Relaxed structures: Zr4AuAs

Films of Zr4AuAs with (101) faces were cut to different thicknesses. Each has the bulk's composition, and bare surfaces. Indices refer to the conventional cell of the ordered crystal (P4/mcc). The in-plane lattice was held at the bulk's, and all atoms relaxed.

The (101) surface of Zr4AuAs (P4/mcc), 4.2 Å film, relaxed in r2SCAN:
12
Lattice="6.6519 0 0 0 8.6712 0 0 0 15.9519" pbc="T T F"
As 3.398 1.764 6.543
Zr 2.56 7.669 6.747
Zr 5.558 3.384 6.79
Au 6.643 6.095 6.783
Zr 2.3 4.222 7.392
Zr 5.457 0.051 7.676
Zr 1.195 1.539 8.276
Zr 4.352 6.04 8.56
Zr 4.092 2.593 9.205
Au 0.009 4.167 9.169
Zr 1.094 6.878 9.162
As 3.254 8.498 9.409

The (101) surface of Zr4AuAs (P4/mcc), 4.2 Å film, relaxed in PBEsol:
12
Lattice="6.5837 0 0 0 8.5818 0 0 0 15.9519" pbc="T T F"
As 3.355 1.734 6.565
Zr 5.499 3.347 6.78
Au 6.573 6.033 6.808
Zr 2.522 7.589 6.771
Zr 2.281 4.18 7.39
Zr 5.406 0.051 7.667
Zr 1.177 1.524 8.285
Zr 4.303 5.976 8.562
Au 0.011 4.123 9.144
Zr 4.062 2.568 9.181
Zr 1.085 6.809 9.171
As 3.229 8.422 9.387

The (101) surface of Zr4AuAs (P4/mcc), 6.3 Å film, relaxed in r2SCAN:
18
Lattice="6.6519 0 0 0 8.6712 0 0 0 18.0592" pbc="T T F"
As 3.35 1.864 6.644
Zr 5.498 3.521 6.684
Au 0.091 6.098 6.732
Zr 2.385 7.764 6.693
Zr 2.298 4.322 7.356
Zr 5.551 8.636 7.447
Zr 1.077 1.524 8.647
Zr 4.302 5.962 8.684
Au 0.005 4.246 9.03
As 3.328 8.581 9.03
Zr 4.302 2.53 9.375
Zr 1.077 6.968 9.412
Zr 5.551 8.527 10.612
Zr 2.298 4.17 10.703
Au 0.091 2.394 11.327
Zr 2.385 0.728 11.366
Zr 5.498 4.971 11.376
As 3.35 6.628 11.415

The (101) surface of Zr4AuAs (P4/mcc), 6.3 Å film, relaxed in PBEsol:
18
Lattice="6.5837 0 0 0 8.5818 0 0 0 18.0592" pbc="T T F"
As 3.305 1.807 6.704
Zr 5.459 3.422 6.71
Zr 2.347 7.653 6.726
Au 0.069 6.014 6.779
Zr 2.293 4.26 7.372
Zr 5.496 8.546 7.454
Zr 1.072 1.519 8.627
Zr 4.259 5.906 8.676
Au 0.004 4.202 9.03
As 3.293 8.493 9.03
Zr 4.259 2.498 9.383
Zr 1.072 6.885 9.433
Zr 5.496 8.44 10.605
Zr 2.293 4.145 10.687
Zr 2.347 0.751 11.334
Au 0.069 2.39 11.28
Zr 5.459 4.982 11.349
As 3.305 6.597 11.355

The (101) surface of Zr4AuAs (P4/mcc), 8.4 Å film, relaxed in r2SCAN:
24
Lattice="6.6519 0 0 0 8.6712 0 0 0 20.1666" pbc="T T F"
As 3.374 1.885 6.619
Zr 5.55 3.494 6.685
Au 0.105 6.11 6.691
Zr 2.412 7.794 6.716
Zr 2.307 4.316 7.395
Zr 5.551 8.661 7.475
Zr 1.093 1.548 8.527
Zr 4.359 6.03 8.59
Au 6.633 4.253 9.023
As 3.333 8.665 9.086
Zr 4.313 2.551 9.387
Zr 1.063 6.929 9.37
Zr 2.339 4.17 10.78
Zr 5.588 8.463 10.797
Au 0.019 2.469 11.143
As 3.319 6.728 11.081
Zr 2.292 0.692 11.577
Zr 5.559 5.173 11.64
Zr 1.1 6.732 12.691
Zr 4.345 2.405 12.772
Au 6.547 0.612 13.476
Zr 1.102 3.228 13.482
As 3.278 4.836 13.548
Zr 4.239 7.599 13.451

The (101) surface of Zr4AuAs (P4/mcc), 8.4 Å film, relaxed in PBEsol:
24
Lattice="6.5837 0 0 0 8.5818 0 0 0 20.1666" pbc="T T F"
As 3.313 1.829 6.688
Zr 5.473 3.435 6.717
Au 0.078 6.038 6.755
Zr 2.39 7.671 6.757
Zr 2.284 4.256 7.429
Zr 5.483 8.574 7.486
Zr 1.078 1.536 8.531
Zr 4.309 5.966 8.601
Au 6.564 4.212 9.042
As 3.295 8.57 9.098
Zr 4.261 2.526 9.39
Zr 1.053 6.864 9.383
Zr 2.322 4.126 10.776
Zr 5.531 8.371 10.783
Au 0.019 2.441 11.125
As 3.289 6.665 11.068
Zr 2.274 0.686 11.565
Zr 5.506 5.117 11.635
Zr 4.299 2.396 12.737
Zr 1.1 6.66 12.681
Au 6.505 0.614 13.411
Zr 1.111 3.217 13.45
Zr 4.194 7.564 13.409
As 3.27 4.823 13.479
